Tetragonal Pd2CoCuIn8 from first principles

Pd2CoCuIn8 was built from AgCuIn4 (I422; itself made from AgIn2 by substitution) by replacing Ag by Pd, then replacing 50% of the Cu by Co in an ordered pattern.

How was it computed?
We optimised the atoms and lattice with plane-wave PBE in GPAW, keeping the symmetry. We then ran r2SCAN (VASP) on the result. For comparison we relaxed it with the machine-learned potential PET-OMat-S and PBEsol (VASP).

Computing times, on virtual CPUs of a shared server
Method | k-points | One run
PBE (GPAW) | 6×5×5 | 97 s on 8 CPUs
PBEsol (VASP) | 6×5×5 | not given
r2SCAN (VASP) | 6×5×5 | not given
PET-OMat-S | n/a | under 1 s on 1 CPU
One run is the wall time to compute the 12-atom cell from scratch, at fixed geometry with those k-points, plus any analysis of its bands, orbitals and charges, which differs between methods.

The density of states is a broadened average over interpolated bands, and can be 20% or more from the value at the Fermi level itself. The properties listed below are for a state with no moment on Co.

Where are the atoms?
The crystal is tetragonal, P422 (No. 89), with a = 6.626 Å, c = 5.560 Å. Its sites are Co 1b (0, 0, 1/2); Cu 1c (1/2, 1/2, 0); Pd 1a (0, 0, 0), 1d (1/2, 1/2, 1/2); In 8p (0.327, 0.162, 0.257).

What is known of its stability?
At 0 K, local-orbital revPBE in the program SIESTA finds no imaginary vibration at the zone centre.

What does the calculation predict?
Formation energy (eV/atom): PBE gives −0.181, PET-OMat-S gives −0.169, PBEsol gives −0.206
Volume per atom (Å³): PBE gives 20.34, PET-OMat-S gives 20.39, PBEsol gives 19.30
Bulk modulus (GPa): PET-OMat-S gives 68
Density of states within 0.4 eV of E_F (states/eV per atom): PBE gives 0.54, r2SCAN gives 0.49, PBEsol gives 0.51
Shear modulus (GPa): PET-OMat-S gives 17
Debye temperature from elasticity (K): PET-OMat-S gives 175

It has no band gap in PBE.